Magnetic moments of BaGd2MnO5 (P4/mbm)

The starting structure is that of BaPr2CuO5 (P4/mbm), with Pr replaced by Gd, and Cu replaced by Mn.

Method
VASP relaxed the atoms and the lattice in PBE+U, with PBE PAW potentials (O, Mn_pv, Ba_sv_GW, Gd), a 520 eV cutoff, Gaussian smearing of 0.05 eV, U = 3.9 eV on Mn d, U = 6 eV on Gd f and 4×4×4 k-points along the computed cell's own vectors. The spins are collinear and spin–orbit coupling is left out, so no moment has an orbital part. An atom's moment is the part within a sphere round it, so the atoms' moments needn't add up to the cell's. In a test, such moments on V to Ni lay typically 0.2 to 0.4 μB from measured ordered moments. In a test, a search of spin orders like the one below ended with antiparallel spins for three in four known antiferromagnets, and with parallel ones for seven in eight ferromagnets.

Computing times, on virtual CPUs of a shared server
Method | k-points | Work | Runs | Total CPU time
PBE+U (VASP) | 4×4×4 | 1 cell of 18 atoms, relaxed | 12 | 13 h
A total includes any relaxation, mostly from another method's geometry, and further runs for band edges, spin states, other properties or references, whose cells and meshes can differ.

The PBE+U formation energy is against the pure elements, each relaxed by the same method but with no U on Mn. It includes the fitted corrections of Wang et al. (2021) that the Materials Project uses: −0.687 eV for each O and −1.668 eV for each Mn. In a test on known compounds, such values lay typically 0.05 eV per atom from measured enthalpies, and over 0.18 in one case of ten. It doesn't show whether the crystal is stable against other compounds.

Structure
The crystal is tetragonal (P4/mbm). Its 18-atom cell in fractional coordinates:
a, b, c = 6.669, 6.669, 6.02 Å; α, β, γ = 90°, 90°, 90°
O 0.1467 0.6467 0.25
O 0.8533 0.3533 0.25
O 0.3533 0.1467 0.25
O 0.6467 0.8533 0.25
O 0.1467 0.6467 0.75
O 0.6467 0.8533 0.75
O 0.3533 0.1467 0.75
O 0.8533 0.3533 0.75
O 0 0 0.5
O 0.5 0.5 0.5
Mn 0 0.5 0
Mn 0.5 0 0
Ba 0.5 0.5 0
Ba 0 0 0
Gd 0.325 0.825 0.5
Gd 0.825 0.675 0.5
Gd 0.175 0.325 0.5
Gd 0.675 0.175 0.5

Spin moments in μB, in the same order of atoms:
PBE+U: 0.02 0.02 −0.02 −0.02 0.02 −0.02 −0.02 0.02 0.00 0.00 4.47 −4.47 0.00 0.00 6.85 −6.85 −6.85 6.85

Results
Net spin moment of the 18-atom cell: PBE+U gives 0.00 μB
Formation energy: PBE+U gives −3.133 eV/atom
Volume: PBE+U gives 14.87 Å³ per atom

In PBE+U the state given has antiparallel spins that cancel, and a gap at the computed k-points. Its spins started with sizes of 5 μB on Mn and 7 μB on Gd. The crystal was first relaxed from a start with parallel spins, and two other patterns of signs were then tried at that geometry. The lower lay 5 meV per atom of Gd or Mn below the first state, so it was relaxed in its turn and is the one given. The first had parallel spins, with a net moment of 38.00 μB for this cell. So small a difference leaves the true order open. The relaxation kept the symmetry of the atoms and their starting spins. Any distortions of under 0.02 Å were then averaged out.